Relaxed structures: GaAlSb2

Films of GaAlSb2 with (11-20) faces were cut to different thicknesses. Each has the bulk's composition, and bare surfaces. The in-plane lattice was held at the bulk's, and all atoms relaxed.

GaAlSb2 (P3m1), relaxed in BLYP+D3 (SIESTA):
{"group": "P3m1", "cell": {"a": 4.427, "c": 7.306}, "sites": [["Al", "1a", 0, 0, 0.0006], ["Ga", "1c", "2/3", "1/3", 0.4989], ["Sb", "1a", 0, 0, 0.6268], ["Sb", "1c", "2/3", "1/3", 0.1256]]}

The (11-20) surface of GaAlSb2 (P3m1), 4.4 Å film, relaxed in PBE (VASP):
8
Lattice="7.2242 0 0 0 7.5999 0 0 0 15.1944" pbc="T T F"
Sb 6.179 1.164 6.214
Sb 2.568 6.419 6.241
Ga 3.745 0.98 7.259
Al 0.136 6.637 7.301
Al 0.136 2.837 7.893
Ga 3.745 4.78 7.936
Sb 2.568 2.619 8.953
Sb 6.179 4.964 8.981

The (11-20) surface of GaAlSb2 (P3m1), 4.4 Å film, relaxed in BLYP+D3 (SIESTA):
8
Lattice="7.3059 0 0 0 7.6677 0 0 0 15.1944" pbc="T T F"
Sb 6.266 1.272 6.185
Sb 2.604 6.382 6.192
Ga 3.775 0.952 7.188
Al 0.127 6.73 7.219
Al 0.127 2.896 7.976
Ga 3.775 4.786 8.006
Sb 2.604 2.548 9.003
Sb 6.266 5.106 9.01

The (11-20) surface of GaAlSb2 (P3m1), 6.6 Å film, relaxed in PBE (VASP):
12
Lattice="7.2242 0 0 0 7.5999 0 0 0 17.3888" pbc="T T F"
Sb 6.288 1.43 6.253
Sb 2.671 6.17 6.264
Ga 3.788 0.879 6.962
Al 0.17 6.734 7.004
Al 7.066 2.368 8.694
Sb 2.586 2.578 8.694
Sb 6.185 5.006 8.694
Ga 3.438 5.22 8.694
Ga 3.788 0.879 10.426
Al 0.17 6.734 10.384
Sb 6.288 1.43 11.135
Sb 2.671 6.17 11.125

The (11-20) surface of GaAlSb2 (P3m1), 6.6 Å film, relaxed in BLYP+D3 (SIESTA):
12
Lattice="7.3059 0 0 0 7.6677 0 0 0 17.3888" pbc="T T F"
Sb 6.374 1.47 6.228
Sb 2.706 6.191 6.218
Ga 3.82 0.897 6.881
Al 0.159 6.772 6.904
Al 7.145 2.457 8.694
Sb 2.613 2.557 8.694
Sb 6.265 5.108 8.694
Ga 3.476 5.223 8.694
Ga 3.82 0.897 10.507
Al 0.159 6.772 10.485
Sb 6.374 1.47 11.16
Sb 2.706 6.191 11.171

The (11-20) surface of GaAlSb2 (P3m1), 8.8 Å film, relaxed in PBE (VASP):
16
Lattice="7.2242 0 0 0 7.5999 0 0 0 19.5832" pbc="T T F"
Sb 6.297 1.384 6.227
Sb 2.683 6.211 6.274
Ga 3.828 0.872 7.047
Al 0.213 6.756 7.101
Al 7.112 2.446 8.576
Ga 3.506 5.14 8.611
Sb 2.614 2.568 8.715
Sb 6.226 5.023 8.739
Sb 6.226 1.223 10.845
Sb 2.614 6.367 10.868
Ga 3.506 1.34 10.972
Al 7.112 6.246 11.007
Al 0.213 2.956 12.482
Ga 3.828 4.672 12.536
Sb 2.683 2.411 13.309
Sb 6.297 5.184 13.356

The (11-20) surface of GaAlSb2 (P3m1), 8.8 Å film, relaxed in BLYP+D3 (SIESTA):
16
Lattice="7.3059 0 0 0 7.6677 0 0 0 19.5832" pbc="T T F"
Sb 6.38 1.425 6.193
Sb 2.719 6.234 6.197
Ga 3.855 0.89 6.964
Al 0.2 6.785 6.987
Al 7.196 2.509 8.569
Ga 3.551 5.159 8.58
Sb 2.642 2.563 8.713
Sb 6.304 5.106 8.723
Sb 6.304 1.272 10.86
Sb 2.642 6.396 10.87
Ga 3.551 1.325 11.003
Al 7.196 6.343 11.014
Al 0.2 2.951 12.596
Ga 3.855 4.724 12.62
Sb 2.719 2.4 13.386
Sb 6.38 5.259 13.39

The (11-20) surface of GaAlSb2 (P3m1), 11.0 Å film, relaxed in PBE (VASP):
20
Lattice="7.2242 0 0 0 7.5999 0 0 0 21.7776" pbc="T T F"
Sb 6.317 1.401 6.258
Sb 2.707 6.203 6.286
Ga 3.846 0.868 7.042
Al 0.232 6.76 7.081
Al 7.134 2.447 8.614
Ga 3.523 5.144 8.63
Sb 2.63 2.575 8.695
Sb 6.236 5.014 8.687
Ga 3.54 1.277 10.889
Sb 6.253 1.263 10.889
Sb 2.634 6.33 10.889
Al 7.136 6.305 10.889
Sb 2.63 2.575 13.083
Sb 6.236 5.014 13.091
Ga 3.523 5.144 13.148
Al 7.134 2.447 13.164
Ga 3.846 0.868 14.736
Al 0.232 6.76 14.697
Sb 6.317 1.401 15.52
Sb 2.707 6.203 15.492

The (11-20) surface of GaAlSb2 (P3m1), 11.0 Å film, relaxed in BLYP+D3 (SIESTA):
20
Lattice="7.3059 0 0 0 7.6677 0 0 0 21.7776" pbc="T T F"
Sb 6.405 1.439 6.209
Sb 2.743 6.224 6.208
Ga 3.877 0.887 6.937
Al 0.221 6.789 6.959
Al 7.213 2.505 8.602
Ga 3.563 5.165 8.609
Sb 2.654 2.571 8.668
Sb 6.311 5.095 8.666
Ga 3.59 1.281 10.889
Sb 6.329 1.29 10.889
Sb 2.658 6.379 10.889
Al 7.221 6.379 10.889
Sb 2.654 2.571 13.109
Sb 6.311 5.095 13.112
Al 7.213 2.505 13.175
Ga 3.563 5.165 13.169
Ga 3.877 0.887 14.841
Al 0.221 6.789 14.819
Sb 6.405 1.439 15.569
Sb 2.743 6.224 15.569
